Computed properties of Mn7AsP3 (P-6m2)

This crystal was built from Mn7P4 (P-6m2) by replacing 25% of the P by As in an ordered pattern.

The geometry is from r2SCAN (VASP, 500 eV cutoff) under symmetry constraints. Values from PBEsol (VASP) and the machine-learned potential PET-OMat-S follow a separate relaxation.

Computing times, on virtual CPUs of a shared AMD EPYC server
Method | k-points | One run
r2SCAN (VASP) | 5×5×10 | not given
r2SCAN (GPAW) | 5×5×10 | 7.2 min on 8 CPUs
PBEsol (VASP) | 5×5×10 | not given
PET-OMat-S | n/a | under 1 s on 1 CPU
PBEsol+DMFT (w2dynamics) | 10×6×6 | not given
One run is the wall time to compute the 11-atom cell from scratch, at fixed geometry with those k-points, plus any analysis of its bands, orbitals and charges, which differs between methods. DMFT's k-points and times are for primitive cells, which can have fewer atoms, and one run covers its bands and all the iterations of its loop.

r2SCAN tends to overstate a metal's moments. The formation energy's elemental references include antiferromagnetic fcc Mn and orthorhombic P. The density of states is a broadened average over interpolated bands, and can be 20% or more from the value at the Fermi level itself. The spins were started parallel, and another order may lie lower.

{"space_group": "P-6m2 (No. 187)", "abc_angstrom": [7.064, 7.064, 3.343], "angles": [90, 90, 120], "sites": [["As", "1a", 0, 0, 0], ["P", "3k", 0.0137, 0.5068, 0.5], ["Mn", "1e", 0.6667, 0.3333, 0], ["Mn", "3j", 0.2037, 0.4074, 0], ["Mn", "3k", 0.2762, 0.1381, 0.5]]}

Property | Method and value
Formation energy (eV/atom) | r2SCAN gives −0.412, PBEsol gives −0.427, PET-OMat-S gives −0.422
Spin moment per atom (μB) | r2SCAN gives 1.77, PBEsol gives 1.08
Volume per atom (Å³) | r2SCAN gives 13.14, PBEsol gives 11.86, PET-OMat-S gives 12.48
Bulk modulus (GPa) | PET-OMat-S gives 140
Density of states within 0.4 eV of E_F (states/eV per atom) | r2SCAN gives 0.52, PBEsol gives 0.91

It has no band gap in r2SCAN, and the states at the Fermi level are mainly Mn d. Dynamical mean-field theory (PBEsol+DMFT in w2dynamics; U = 6 eV and J = 0.76 eV on Mn d; a static U of 2 eV on As p and 2 eV on P p) describes the paramagnet at 600 K. Such results depend on U and J, and some true Mott insulators stay metals. The paramagnet is a bad metal, in which d electrons of Mn scatter too strongly to form quasiparticles, so it has no mass enhancement. It has unscreened d moments of up to 3.7 μB.

At 0 K, PET-OMat-S finds no imaginary vibration in a supercell of 44 atoms. Its r2SCAN energy of mixing from Mn7P4 and Mn7As4 in the P-6m2 structure is +55 meV/atom.